Relaxed structures from a DFT study of interstitial Cu in GeSe (Pnma)

They can include metastable forms and reference structures, such as a clean host or a free molecule. Learned potentials proposed many of the starting structures, and made any amorphous part.

A periodic cell (CuGe48Se48, charge +2, atomic moments summing to 0.7 μB), relaxed in r2SCAN+rVV10:
97
Lattice="-10.9665 0 9.0978 10.9665 0 9.0978 0 11.3908 9.0978" pbc="T T T"
Se -1.635 0.934 2.324
Ge -1.374 2.832 4.023
Se 3.832 0.972 4.525
Ge 1.288 0.922 5.095
Ge 1.278 4.816 5.1
Ge -4.087 0.949 6.313
Se -1.555 0.895 6.799
Se 1.587 2.864 6.773
Se -1.558 4.778 6.792
Se 1.65 6.671 6.797
Ge 4.138 2.871 7.408
Ge -0.871 2.837 8.307
Ge -1.319 6.628 8.566
Se -7.145 1.02 8.983
Se 3.862 0.975 9.087
Se -3.624 2.836 9.145
Se 7.104 2.834 9.147
Se 3.863 4.768 9.076
Se -3.829 6.605 9.144
Ge -9.659 0.966 9.62
Ge 1.37 8.559 9.604
Ge 1.37 0.972 9.674
Ge 1.371 4.763 9.671
Cu -5.824 2.909 10.108
Ge 6.829 0.924 10.847
Ge 6.833 4.737 10.848
Ge -4.109 8.508 10.849
Ge -4.025 0.95 10.855
Ge -4.02 4.736 10.865
Se -9.451 2.867 11.349
Se 1.651 6.678 11.325
Se 1.639 10.466 11.297
Se 1.661 2.866 11.367
Se -1.613 8.518 11.426
Se -1.557 0.942 11.468
Se -1.552 4.729 11.475
Ge 4.17 2.873 11.916
Ge -6.832 6.654 11.875
Ge 4.163 6.679 11.897
Ge 4.137 10.477 11.867
Ge -7.072 2.873 12.06
Ge -1.34 10.424 13.113
Ge -1.325 2.831 13.183
Ge -1.327 6.642 13.155
Se 3.873 0.963 13.605
Se -7.144 4.768 13.627
Se 3.872 4.78 13.605
Se -7.097 8.537 13.582
Se 3.873 8.591 13.581
Se -3.83 2.831 13.711
Se 7.106 2.832 13.692
Se -3.836 6.624 13.708
Se 7.127 6.625 13.699
Se -3.831 10.43 13.712
Ge 1.362 0.946 14.145
Ge 1.363 4.804 14.146
Ge 1.366 8.565 14.193
Ge -4.107 0.93 15.409
Ge -4.11 4.726 15.408
Ge 6.877 4.712 15.407
Ge -4.112 8.524 15.401
Ge 6.852 8.522 15.394
Se 1.581 2.875 15.818
Se 1.682 6.668 15.883
Se 1.651 10.46 15.898
Se -1.615 0.93 15.985
Se -1.619 4.735 15.983
Se -1.611 8.526 15.986
Se 9.353 8.531 15.982
Ge 4.063 2.881 16.296
Ge 4.197 6.719 16.432
Ge -6.771 10.436 16.425
Ge -6.8 6.659 16.466
Ge 4.165 10.479 16.479
Ge -1.365 2.832 17.68
Ge -1.344 6.633 17.686
Ge -1.313 10.431 17.668
Ge 9.616 10.423 17.688
Se 3.811 4.734 18.079
Se -7.086 8.569 18.149
Se 3.871 8.567 18.163
Se -3.822 10.46 18.242
Se -3.843 6.641 18.251
Se 7.117 10.416 18.25
Ge 1.298 4.773 18.729
Ge 1.355 8.572 18.715
Ge -4.106 8.547 19.941
Se 1.637 6.662 20.409
Se 1.646 10.452 20.438
Se -1.633 4.732 20.521
Se -1.609 8.54 20.517
Ge 4.158 10.457 20.999
Ge -1.346 6.633 22.212
Ge -1.326 10.416 22.243
Se -3.831 10.431 22.803
Ge 1.36 8.569 23.286
Se 1.679 10.463 24.974

A periodic cell (CuGe48Se48, charge +1), relaxed in r2SCAN+rVV10:
97
Lattice="-10.9665 0 9.0978 10.9665 0 9.0978 0 11.3908 9.0978" pbc="T T T"
Se -1.587 0.937 2.322
Ge -1.311 2.837 4.022
Se 3.869 0.931 4.529
Ge 1.366 0.937 5.1
Ge 1.36 4.75 5.111
Ge -4.094 0.939 6.286
Se 1.653 2.838 6.802
Se 1.652 6.662 6.802
Se -1.6 0.942 6.878
Se -1.576 4.739 6.87
Ge 4.165 2.82 7.328
Ge -1.346 2.848 8.58
Ge -1.345 6.628 8.583
Se 3.961 4.75 9
Se -7.088 0.948 9.099
Se 3.867 0.945 9.067
Se -3.867 2.813 9.099
Se -3.865 6.662 9.098
Se 7.142 2.835 9.152
Ge 1.485 4.753 9.478
Ge 1.363 0.916 9.602
Ge 1.358 8.598 9.601
Ge -9.597 0.96 9.668
Ge -4.382 4.736 10.683
Ge 6.894 4.741 10.85
Ge -4.099 0.941 10.857
Ge 6.884 0.939 10.861
Ge -4.1 8.532 10.855
Se 1.715 2.887 11.264
Se 1.733 6.624 11.25
Se 1.65 10.44 11.348
Se -1.605 0.96 11.428
Se -9.31 2.847 11.376
Se -1.603 8.515 11.423
Se -1.78 4.731 11.46
Ge 4.22 2.853 11.937
Ge 4.236 6.652 11.946
Ge 4.16 10.443 11.909
Ge -6.813 2.848 11.962
Ge -6.816 6.649 11.96
Cu 0.474 4.79 12.335
Ge -1.332 10.424 13.119
Ge -1.432 2.829 13.175
Ge -1.43 6.648 13.171
Se 3.885 0.953 13.609
Se 3.886 8.545 13.617
Se -7.098 8.565 13.625
Se -3.912 2.829 13.75
Se 7.154 2.841 13.691
Se -7.104 4.748 13.654
Se 3.988 4.75 13.668
Se -3.911 6.648 13.743
Se 7.156 6.641 13.694
Se -3.828 10.429 13.688
Ge 1.386 0.959 14.17
Ge 1.385 8.539 14.177
Ge 1.581 4.753 14.361
Ge -4.114 0.918 15.432
Ge -4.108 4.74 15.448
Ge 6.9 4.739 15.396
Ge 6.872 8.538 15.39
Ge -4.118 8.557 15.423
Se 1.684 2.842 15.922
Se 1.688 6.659 15.931
Se 1.658 10.419 15.89
Se -1.602 0.937 15.976
Se -1.596 4.739 15.964
Se -1.604 8.542 15.972
Se 9.367 8.535 15.981
Ge -6.802 6.681 16.423
Ge 4.211 2.827 16.507
Ge 4.216 6.673 16.514
Ge 4.167 10.431 16.483
Ge -6.802 10.459 16.475
Ge -1.332 2.839 17.671
Ge -1.334 6.641 17.669
Ge -1.334 10.437 17.677
Ge 9.636 10.431 17.679
Se 3.913 4.748 18.192
Se -3.826 6.644 18.246
Se 3.877 8.547 18.204
Se -7.106 8.556 18.158
Se -3.831 10.438 18.256
Se 7.138 10.43 18.259
Ge 1.381 4.747 18.79
Ge 1.367 8.541 18.77
Ge -4.088 8.537 19.951
Se 1.647 10.455 20.447
Se -1.576 4.741 20.516
Se 1.655 6.648 20.473
Se -1.594 8.544 20.52
Ge 4.158 10.445 21.002
Ge -1.309 6.644 22.218
Ge -1.333 10.443 22.221
Se -3.83 10.437 22.792
Ge 1.366 8.559 23.292
Se 1.658 10.466 24.981

A periodic cell (CuGe48Se48, charge -1), relaxed in r2SCAN+rVV10:
97
Lattice="-10.9665 0 9.0978 10.9665 0 9.0978 0 11.3908 9.0978" pbc="T T T"
Se -1.606 0.913 2.309
Ge -1.443 2.842 4.033
Se 3.861 0.952 4.525
Ge 1.345 0.934 5.079
Ge 1.35 4.746 5.07
Ge -4.125 0.933 6.198
Se -1.634 0.993 6.822
Se 1.622 2.848 6.773
Se 1.63 6.647 6.769
Se -1.672 4.84 6.867
Ge 4.134 2.837 7.319
Ge -1.412 2.89 8.53
Ge -1.214 6.637 8.603
Se 3.866 0.927 9.005
Se -7.079 0.967 9.031
Se 3.861 4.742 9.024
Se 7.095 2.796 9.13
Se -3.859 2.883 9.175
Se -3.734 6.589 9.366
Ge 1.358 0.92 9.556
Ge -9.599 0.952 9.625
Ge 1.362 4.751 9.588
Ge 1.36 8.552 9.625
Ge 6.86 4.713 10.848
Ge -4.074 0.936 10.884
Ge 6.839 0.909 10.859
Ge -4.051 4.675 10.983
Ge -4.062 8.552 10.952
Se -1.558 0.985 11.345
Se 1.621 2.818 11.261
Se 1.659 6.639 11.304
Se 1.67 10.45 11.32
Se -9.338 2.832 11.351
Se -1.553 4.715 11.482
Se -1.559 8.529 11.463
Ge 4.11 2.778 11.785
Ge 4.174 6.676 11.849
Ge -6.827 2.844 11.911
Ge -6.842 6.641 11.908
Ge 4.186 10.453 11.921
Ge -1.319 2.798 13.138
Ge -1.317 10.443 13.138
Ge -1.33 6.628 13.169
Se 7.059 6.734 13.325
Se 7.023 2.661 13.487
Se 3.81 4.701 13.475
Se 3.838 0.934 13.558
Se -7.106 4.741 13.608
Se -7.113 8.543 13.599
Se 3.867 8.529 13.593
Se -3.828 2.84 13.691
Se -3.836 6.612 13.704
Se -3.825 10.353 13.682
Ge 1.361 8.54 14.136
Ge 1.344 0.937 14.162
Ge 1.301 4.71 14.169
Cu 5.578 3.9 14.952
Ge -4.116 0.848 15.278
Ge -4.103 4.706 15.4
Ge -4.093 8.506 15.404
Ge 6.844 8.201 15.464
Ge 6.891 5.651 15.725
Se 1.601 6.621 15.838
Se 1.642 2.851 15.87
Se 1.64 10.411 15.854
Se -1.629 0.886 15.95
Se -1.616 4.706 15.984
Se -1.608 8.527 15.984
Se 9.332 8.461 15.973
Ge -6.828 6.65 16.431
Ge -6.821 10.448 16.413
Ge 4.17 10.409 16.405
Ge 4.106 2.909 16.519
Ge 4.077 6.608 16.461
Ge -1.382 10.482 17.644
Ge -1.39 2.775 17.67
Ge -1.378 6.623 17.69
Ge 9.581 10.384 17.652
Se 3.867 8.521 18.14
Se -7.105 8.557 18.121
Se 3.817 4.755 18.206
Se -3.868 6.625 18.242
Se 7.114 10.36 18.248
Se -3.855 10.482 18.207
Ge 1.363 8.533 18.709
Ge 1.309 4.739 18.771
Ge -4.085 8.556 19.944
Se 1.621 6.651 20.442
Se -1.574 8.581 20.392
Se 1.642 10.435 20.387
Se -1.608 4.706 20.459
Ge 4.137 10.421 20.975
Ge -1.421 6.671 22.116
Ge -1.399 10.464 22.152
Se -3.85 10.486 22.618
Ge 1.341 8.548 23.265
Se 1.636 10.445 24.968

A periodic cell (CuGe48Se48, atomic moments summing to 0.6 μB), relaxed in r2SCAN+rVV10:
97
Lattice="-10.9665 0 9.0978 10.9665 0 9.0978 0 11.3908 9.0978" pbc="T T T"
Se -1.608 0.909 2.262
Ge -1.381 2.811 3.983
Se 3.841 0.938 4.52
Ge 1.333 0.937 5.094
Ge 1.342 4.733 5.092
Ge -4.132 0.956 6.239
Ge -4.117 3.989 6.641
Se 1.628 2.83 6.793
Se -1.616 4.625 6.841
Se 1.615 6.636 6.788
Se -1.637 0.924 6.865
Ge 4.13 2.836 7.362
Ge -1.3 6.595 8.467
Ge -1.262 2.789 8.573
Se 3.858 0.928 9.057
Se -7.116 0.962 9.062
Se 3.85 4.74 9.056
Se -3.809 6.599 9.061
Se -3.801 2.823 9.246
Se 7.095 2.849 9.16
Ge -9.623 0.947 9.633
Ge 1.356 0.929 9.622
Ge 1.353 4.742 9.628
Ge 1.356 8.54 9.616
Ge 6.851 0.935 10.847
Ge -4.148 8.543 10.778
Ge -4.086 0.896 10.936
Ge -4.106 4.738 10.872
Ge 6.836 4.735 10.879
Se 1.615 2.83 11.317
Se 1.63 6.647 11.321
Se 1.624 10.435 11.321
Se -1.582 0.958 11.416
Se -9.366 2.825 11.371
Se -1.612 4.773 11.411
Se -1.643 8.51 11.355
Ge -6.862 2.844 11.927
Ge 4.113 2.843 11.896
Ge -6.853 6.645 11.929
Ge 4.138 6.642 11.908
Ge 4.122 10.433 11.911
Ge -1.34 2.866 13.11
Ge -1.348 6.667 13.107
Ge -1.359 10.4 13.062
Ge 9.508 6.646 13.198
Se 7.07 2.762 13.517
Se 3.841 0.953 13.618
Se -7.119 4.74 13.627
Se 3.839 4.732 13.593
Se -7.12 8.541 13.639
Se 3.845 8.541 13.612
Se -3.851 10.387 13.643
Se -3.848 2.889 13.674
Se -3.85 6.645 13.692
Se 7.02 6.742 13.651
Ge 1.349 4.723 14.129
Ge 1.336 0.936 14.181
Ge 1.347 8.562 14.157
Ge 6.866 8.664 15.325
Ge -4.121 0.997 15.368
Ge -4.123 4.765 15.396
Ge -4.126 8.54 15.378
Se 1.602 2.851 15.863
Cu 6.19 6.254 15.882
Se 1.58 6.63 15.851
Se 9.361 8.549 15.906
Se 1.616 10.426 15.888
Se -1.63 0.966 15.965
Se -1.633 4.757 15.986
Se -1.636 8.538 15.982
Ge 4.119 10.426 16.444
Ge 4.077 2.862 16.48
Ge -6.843 6.64 16.454
Ge -6.839 10.444 16.452
Ge 3.968 6.624 16.566
Ge 9.607 10.428 17.642
Ge -1.377 2.853 17.681
Ge -1.393 6.651 17.7
Ge -1.379 10.427 17.68
Se -7.111 8.542 18.15
Se 3.769 4.732 18.21
Se 3.82 8.536 18.181
Se 7.104 10.434 18.197
Se -3.881 6.641 18.265
Se -3.862 10.446 18.274
Ge 1.264 4.74 18.81
Ge 1.304 8.534 18.785
Ge -4.136 8.533 19.976
Se 1.63 10.439 20.448
Se -1.638 4.761 20.539
Se 1.599 6.644 20.491
Se -1.626 8.537 20.54
Ge 4.134 10.432 21.035
Ge -1.322 10.446 22.213
Se -3.84 10.544 22.724
Ge 1.337 8.546 23.291
Se 1.623 10.448 24.992

A periodic cell (CuGe48Se48, charge +1), relaxed in r2SCAN+rVV10:
97
Lattice="-10.9665 0 9.0978 10.9665 0 9.0978 0 11.3908 9.0978" pbc="T T T"
Se -1.626 0.984 2.331
Ge -1.37 2.868 4.05
Se 3.859 0.951 4.519
Ge 1.356 0.962 5.088
Ge 1.435 4.737 5.063
Ge -4.135 0.963 6.298
Se -1.622 0.973 6.848
Se 1.613 2.855 6.8
Se 1.759 6.613 6.782
Se -1.646 4.816 6.903
Ge 4.114 2.846 7.365
Ge -1.354 2.854 8.571
Ge -1.468 6.651 8.72
Se -7.111 0.962 9.051
Se 3.859 0.95 9.072
Se -3.865 2.86 9.128
Se 7.095 2.856 9.113
Se 3.887 4.733 9.107
Se -3.948 6.645 9.209
Ge -9.616 0.958 9.633
Ge 1.35 0.956 9.64
Ge 1.357 4.758 9.618
Ge 1.359 8.542 9.621
Ge -4.143 0.95 10.816
Ge 6.776 4.74 10.797
Ge 6.825 0.978 10.851
Ge -4.149 4.717 10.884
Ge -4.143 8.578 10.892
Se -9.36 2.854 11.339
Se 1.604 2.856 11.336
Se 1.58 6.651 11.334
Se 1.601 10.444 11.33
Se -1.628 0.933 11.41
Se -1.628 4.741 11.405
Se -1.626 8.559 11.406
Ge -6.841 2.834 11.886
Ge 4.106 2.863 11.911
Ge -6.853 6.638 11.867
Ge 4.077 6.648 11.895
Ge 4.103 10.448 11.908
Ge -1.355 2.839 13.112
Ge -1.346 6.648 13.104
Ge -1.358 10.458 13.119
Se 3.861 0.963 13.617
Se -7.047 4.739 13.579
Se 3.841 4.763 13.613
Se 6.984 6.655 13.63
Se -7.048 8.545 13.585
Se 3.838 8.546 13.609
Se -3.867 2.834 13.681
Se 7.089 2.873 13.697
Se -3.857 6.652 13.654
Se -3.869 10.462 13.678
Ge 1.354 0.964 14.178
Ge 1.335 4.757 14.186
Ge 1.331 8.554 14.194
Cu 10.573 7.029 14.87
Ge 6.687 8.552 15.335
Ge -4.136 0.955 15.405
Ge -4.133 4.751 15.355
Ge 6.812 4.762 15.389
Ge -4.13 8.549 15.356
Se 1.597 2.856 15.889
Se -1.628 4.757 15.926
Se 1.587 6.654 15.899
Se -1.626 8.554 15.925
Se 1.595 10.452 15.893
Se -1.618 0.953 15.968
Se 9.197 8.548 16.094
Ge 4.103 2.865 16.448
Ge 4.092 6.653 16.458
Ge 4.095 10.448 16.459
Ge -6.848 10.457 16.451
Ge -6.618 6.658 16.589
Ge -1.355 2.873 17.644
Ge -1.37 6.655 17.62
Ge -1.358 10.45 17.636
Ge 9.619 10.513 17.734
Se 3.85 4.754 18.164
Se -3.902 6.651 18.198
Se -7.081 8.574 18.2
Se 3.854 8.551 18.168
Se -3.877 10.46 18.185
Se 7.11 10.466 18.261
Ge 1.349 4.755 18.734
Ge 1.357 8.548 18.738
Ge -4.2 8.576 19.877
Se -1.669 8.569 20.439
Se -1.653 4.759 20.486
Se 1.598 6.651 20.452
Se 1.611 10.441 20.451
Ge 4.131 10.47 20.99
Ge -1.577 6.676 22.025
Ge -1.384 10.434 22.213
Se -3.89 10.449 22.778
Ge 1.448 8.617 23.221
Se 1.611 10.437 24.979

A periodic cell (CuGe24Se24, charge +1), relaxed in r2SCAN+rVV10:
49
Lattice="0 -3.7969 -9.0978 0 -11.3908 0 -10.9665 0 -4.5489" pbc="T T T"
Ge -9.483 -6.691 -12.984
Se -9.353 -12.354 -11.476
Se -9.341 -4.75 -11.461
Se -9.324 -8.572 -11.383
Ge -6.852 -12.299 -10.894
Ge -6.829 -4.738 -10.857
Ge -6.831 -8.521 -10.8
Ge -1.388 -12.493 -9.563
Ge -1.406 -4.771 -9.606
Ge -1.462 -8.936 -9.309
Se -7.167 -10.442 -9.161
Se -7.159 -2.817 -9.223
Se -3.893 -8.578 -9.069
Se -7.212 -6.627 -9.148
Se -3.88 -12.459 -9.022
Se -3.882 -4.808 -9.017
Ge -9.609 -2.804 -8.664
Ge -9.642 -10.452 -8.573
Ge -9.695 -6.718 -8.604
Ge -4.308 -10.549 -7.406
Ge -4.186 -6.7 -7.341
Ge -4.212 -2.947 -7.329
Se -9.203 -4.734 -7.023
Se -9.29 -12.353 -6.914
Se -9.326 -8.553 -6.881
Se -1.799 -10.45 -6.824
Se -1.713 -6.674 -6.738
Se -1.717 -2.929 -6.728
Ge -6.816 -12.286 -6.283
Ge -6.836 -8.504 -6.281
Ge -6.716 -4.708 -6.214
Cu -10.763 -3.714 -5.636
Ge -1.342 -12.39 -5.121
Ge -1.403 -8.586 -5.098
Ge -1.365 -4.798 -5.037
Se -7.198 -10.421 -4.61
Se -7.184 -6.625 -4.589
Se -7.095 -2.817 -4.565
Se -3.795 -12.403 -4.519
Se -3.851 -8.608 -4.47
Se -3.822 -4.847 -4.422
Ge -9.686 -10.453 -4.091
Ge -9.652 -6.668 -4.034
Ge -4.178 -10.539 -2.823
Ge -4.178 -6.76 -2.753
Ge -4.148 -2.935 -2.787
Se -1.714 -10.491 -2.199
Se -1.669 -2.783 -2.225
Se -1.7 -6.768 -2.091

A periodic cell (CuGe48Se48, charge -1), relaxed in r2SCAN+rVV10:
97
Lattice="-10.9665 0 9.0978 10.9665 0 9.0978 0 11.3908 9.0978" pbc="T T T"
Se -1.623 0.967 2.329
Ge -1.345 2.848 4.037
Se 3.838 1.05 4.646
Ge 1.304 4.728 5.058
Ge 1.394 1.033 5.16
Ge -4.148 0.956 6.318
Se 1.547 6.648 6.707
Se -1.649 0.955 6.917
Se 1.557 2.934 6.873
Se -1.609 4.725 6.951
Ge 4.079 2.894 7.337
Ge -1.368 6.664 8.616
Ge -1.38 2.816 8.663
Se -7.124 0.915 9.027
Se 3.864 4.835 9.032
Se 3.859 1.044 9.116
Se -3.89 2.841 9.193
Se 7.067 2.879 9.172
Se -3.872 6.66 9.173
Ge -9.591 0.936 9.623
Ge 1.376 1.046 9.647
Ge 1.22 8.575 9.592
Ge 1.406 4.849 9.68
Ge 6.855 4.821 10.779
Ge -4.177 0.924 10.898
Ge 6.83 0.976 10.902
Ge -4.147 4.751 10.883
Ge -4.143 8.565 10.875
Se -9.363 2.827 11.33
Se 1.666 6.787 11.345
Se 1.622 10.409 11.311
Se -1.64 0.931 11.431
Se 1.613 2.939 11.383
Se -1.633 4.761 11.422
Se -1.629 8.56 11.43
Ge 4.09 7.605 11.58
Ge 4.111 10.172 11.816
Ge -6.885 6.642 11.878
Ge -6.87 2.799 11.988
Ge 4.11 2.882 11.983
Cu 5.423 5.868 12.364
Ge -1.373 2.84 13.12
Ge -1.366 6.652 13.134
Ge -1.354 10.456 13.14
Se 3.82 0.904 13.591
Se -7.152 4.774 13.594
Se -7.142 8.548 13.575
Se -3.894 2.861 13.66
Se 7.123 2.857 13.744
Se -3.881 6.661 13.678
Se -3.867 10.46 13.696
Se 3.945 4.615 13.799
Se 7.172 6.617 13.844
Se 3.916 8.698 13.967
Ge 1.313 0.994 14.148
Ge 1.442 4.794 14.148
Ge 1.427 8.638 14.276
Ge -4.205 0.972 15.37
Ge -4.156 4.757 15.373
Ge -4.139 8.556 15.386
Ge 6.87 4.694 15.529
Ge 6.792 8.601 15.454
Se 1.581 2.853 15.881
Se -1.637 4.742 15.928
Se 1.599 6.661 15.925
Se -1.629 8.562 15.941
Se -1.678 0.977 15.962
Se 9.312 8.555 15.989
Se 1.57 10.532 16.01
Ge -6.919 6.622 16.303
Ge -6.904 10.495 16.339
Ge 4.11 2.863 16.405
Ge 4.099 6.667 16.434
Ge 4.087 10.517 16.466
Ge -1.319 6.642 17.612
Ge -1.373 2.866 17.661
Ge -1.391 10.436 17.693
Ge 9.599 10.472 17.664
Se -7.229 8.529 17.926
Se 3.863 4.74 18.144
Se -3.836 6.664 18.176
Se 3.869 8.57 18.157
Se -3.895 10.435 18.251
Se 7.096 10.477 18.284
Ge 1.378 4.713 18.7
Ge 1.369 8.57 18.692
Ge -4.095 8.508 19.925
Se 1.592 6.644 20.393
Se 1.59 10.466 20.407
Se -1.644 4.763 20.521
Se -1.609 8.528 20.546
Ge 4.087 10.447 20.966
Ge -1.289 6.617 22.212
Ge -1.371 10.444 22.253
Se -3.879 10.443 22.793
Ge 1.32 8.562 23.212
Se 1.556 10.464 24.919

A periodic cell (CuGe24Se24, charge -1), relaxed in r2SCAN+rVV10:
49
Lattice="0 -3.7969 -9.0978 0 -11.3908 0 -10.9665 0 -4.5489" pbc="T T T"
Ge -9.837 -6.603 -13.155
Ge -9.626 -10.403 -13.057
Se -9.296 -4.784 -11.453
Se -9.197 -12.269 -11.39
Se -9.337 -8.423 -11.447
Ge -6.897 -5.629 -11.412
Ge -6.87 -8.112 -10.884
Cu -5.742 -3.778 -10.659
Ge -6.745 -12.137 -10.565
Ge -1.357 -12.277 -9.552
Ge -1.38 -4.718 -9.559
Ge -1.385 -8.519 -9.548
Se -3.881 -8.527 -9.062
Se -3.852 -12.337 -9.01
Se -3.895 -4.732 -9.036
Se -7.078 -2.682 -9.004
Se -7.148 -10.277 -8.898
Se -7.214 -6.596 -8.834
Ge -9.583 -2.79 -8.69
Ge -9.64 -10.349 -8.618
Ge -9.681 -6.603 -8.51
Ge -4.224 -10.434 -7.36
Ge -4.329 -6.67 -7.398
Ge -4.184 -2.833 -7.307
Se -9.469 -12.255 -6.977
Se -9.445 -4.638 -6.894
Se -1.703 -10.386 -6.786
Se -9.5 -8.509 -6.818
Se -1.664 -2.855 -6.788
Se -1.794 -6.622 -6.738
Ge -6.956 -12.095 -6.644
Ge -6.993 -8.408 -6.388
Ge -6.974 -4.655 -6.355
Ge -1.21 -12.302 -5.168
Ge -1.329 -8.504 -5.079
Ge -1.375 -4.74 -5.074
Se -7.382 -2.616 -4.847
Se -7.153 -10.378 -4.689
Se -7.214 -6.522 -4.628
Se -3.684 -12.347 -4.538
Se -3.832 -8.544 -4.461
Se -3.853 -4.746 -4.481
Ge -9.53 -10.414 -3.984
Ge -4.064 -10.491 -2.902
Ge -4.241 -6.639 -2.769
Ge -4.076 -2.82 -2.826
Se -1.649 -2.823 -2.156
Se -1.679 -10.41 -2.139
Se -1.742 -6.616 -2.143

A periodic cell (CuGe48Se48, charge -1), relaxed in r2SCAN+rVV10:
97
Lattice="-10.9665 0 9.0978 10.9665 0 9.0978 0 11.3908 9.0978" pbc="T T T"
Se -1.635 0.957 2.346
Ge -1.36 2.857 4.031
Se 3.86 0.905 4.546
Ge 1.377 4.761 5.05
Ge 1.383 0.9 5.099
Ge -4.172 0.985 6.338
Se 1.6 2.862 6.763
Se 1.61 6.673 6.762
Se -1.642 0.979 6.885
Se -1.6 4.771 6.9
Ge 4.091 2.88 7.337
Ge -1.36 2.853 8.604
Ge -1.316 6.679 8.582
Se 3.836 4.776 9.039
Se 3.821 1.038 9.062
Se 7.112 2.849 9.138
Se -3.869 2.863 9.145
Se -7.112 0.896 9.235
Se -3.824 6.693 9.263
Ge 1.315 0.941 9.621
Ge 1.33 4.758 9.585
Ge 1.318 8.589 9.61
Ge -9.561 0.914 9.696
Ge -4.188 0.937 10.814
Ge 6.848 4.753 10.834
Ge 6.828 0.972 10.862
Ge -4.169 4.718 10.894
Ge -4.113 8.619 10.956
Se 1.562 2.86 11.294
Se 1.558 6.674 11.27
Se -1.665 0.943 11.418
Se -1.648 4.749 11.432
Se 1.561 10.394 11.41
Se -9.392 2.798 11.458
Se -1.616 8.574 11.472
Ge 4.069 2.834 11.799
Ge 4.057 6.709 11.785
Ge -6.878 2.83 11.903
Ge -6.855 6.677 11.903
Ge 4.081 10.453 11.868
Ge -1.352 2.838 13.116
Ge -1.357 6.644 13.147
Ge -1.36 10.472 13.182
Se 3.741 4.788 13.395
Se 3.863 1.034 13.61
Se -7.09 4.761 13.61
Se 7.137 6.639 13.628
Se 3.863 8.511 13.583
Se -7.086 8.597 13.621
Se -3.862 2.838 13.711
Se 7.097 2.873 13.695
Se -3.862 6.649 13.711
Se -3.872 10.472 13.734
Ge 1.39 1.007 14.199
Ge 1.213 4.75 14.157
Ge 1.41 8.493 14.224
Ge 6.874 8.489 15.321
Ge -4.14 0.945 15.423
Ge -4.134 4.742 15.408
Ge 6.886 4.782 15.376
Ge -4.128 8.555 15.42
Se 1.626 2.924 15.885
Se 1.667 6.546 15.896
Se 1.626 10.395 15.933
Se -1.625 0.945 15.967
Se -1.622 4.745 15.971
Se -1.614 8.545 15.963
Se 9.335 8.541 15.974
Ge 4.077 5.747 16.128
Ge 4.121 3.19 16.381
Ge -6.865 6.679 16.434
Ge 4.12 10.455 16.546
Ge -6.851 10.543 16.567
Cu 5.377 7.519 16.877
Ge -1.337 2.842 17.675
Ge -1.344 6.651 17.671
Ge -1.342 10.456 17.666
Ge 9.615 10.456 17.684
Se -7.138 8.545 18.149
Se -3.86 6.651 18.226
Se -3.862 10.439 18.208
Se 7.111 10.462 18.274
Se 3.946 8.737 18.367
Se 3.915 4.658 18.524
Ge 1.443 8.552 18.731
Ge 1.425 4.712 18.832
Ge -4.138 8.55 19.927
Se -1.611 4.742 20.491
Se 1.608 6.678 20.491
Se -1.622 8.558 20.485
Se 1.599 10.479 20.462
Ge 4.13 10.489 20.993
Ge -1.318 6.655 22.171
Ge -1.363 10.439 22.21
Se -3.892 10.425 22.802
Ge 1.393 8.612 23.272
Se 1.623 10.501 24.996

A periodic cell (CuGe24Se24, atomic moments summing to 0.5 μB), relaxed in r2SCAN+rVV10:
49
Lattice="0 -3.7969 -9.0978 0 -11.3908 0 -10.9665 0 -4.5489" pbc="T T T"
Ge -9.663 -10.45 -13.076
Ge -9.703 -6.659 -13.111
Se -9.39 -4.72 -11.497
Se -9.242 -12.336 -11.426
Se -9.31 -8.539 -11.422
Ge -6.909 -4.705 -10.957
Ge -6.747 -12.3 -10.813
Ge -6.806 -8.523 -10.815
Ge -1.383 -12.359 -9.597
Ge -1.384 -8.566 -9.621
Se -7.263 -6.585 -9.193
Se -7.339 -2.837 -9.202
Se -7.14 -10.413 -9.122
Se -3.835 -12.429 -8.989
Se -3.845 -8.574 -9.029
Se -3.657 -4.792 -8.901
Ge -9.641 -10.45 -8.587
Ge -9.748 -6.656 -8.524
Ge -9.863 -2.863 -8.508
Cu -5.989 -4.617 -8.268
Ge -4.149 -10.495 -7.358
Ge -4.086 -6.705 -7.271
Ge -4.064 -2.889 -7.211
Se -9.355 -12.331 -6.87
Se -9.307 -8.549 -6.881
Se -9.471 -4.757 -6.829
Se -1.658 -10.476 -6.731
Se -1.605 -6.705 -6.703
Se -1.561 -2.869 -6.692
Ge -6.829 -12.323 -6.313
Ge -6.811 -8.522 -6.297
Ge -7.032 -4.712 -6.165
Ge -1.304 -12.343 -5.033
Ge -1.359 -8.591 -5.019
Ge -1.327 -4.776 -5.013
Se -7.164 -10.442 -4.637
Se -7.17 -6.631 -4.576
Se -7.2 -2.803 -4.577
Se -3.798 -12.387 -4.481
Se -3.854 -8.618 -4.47
Se -3.847 -4.786 -4.509
Ge -9.669 -10.413 -4.071
Ge -4.171 -10.524 -2.776
Ge -4.219 -6.691 -2.836
Ge -4.155 -2.892 -2.806
Se -1.657 -10.449 -2.209
Se -1.742 -6.69 -2.19
Se -1.659 -2.883 -2.242
Ge -1.073 -0.937 -0.64
